Relaxed structures: Li2TaNbO6

In Li2TaNbO6, a fraction x of the Li atoms was replaced by Na. Every composition used one cell of 10 atoms with 2 of these sites, and the atoms and the lattice relaxed.

NaLiTaNbO6 (C2), relaxed in PBEsol (VASP):
{"group": "C2", "cell": {"a": 5.122, "b": 9.657, "c": 5.286, "beta": 99.58}, "sites": [["Li", "2b", 0, 0.3106, 0.5], ["Na", "2b", 0, 0.6238, 0.5], ["Nb", "2a", 0, 0.1666, 0], ["O", "4c", 0.1782, 0.0076, 0.1944], ["O", "4c", 0.2464, 0.2188, 0.7744], ["O", "4c", 0.2476, 0.2983, 0.2257], ["Ta", "2a", 0, 0.8498, 0]]}
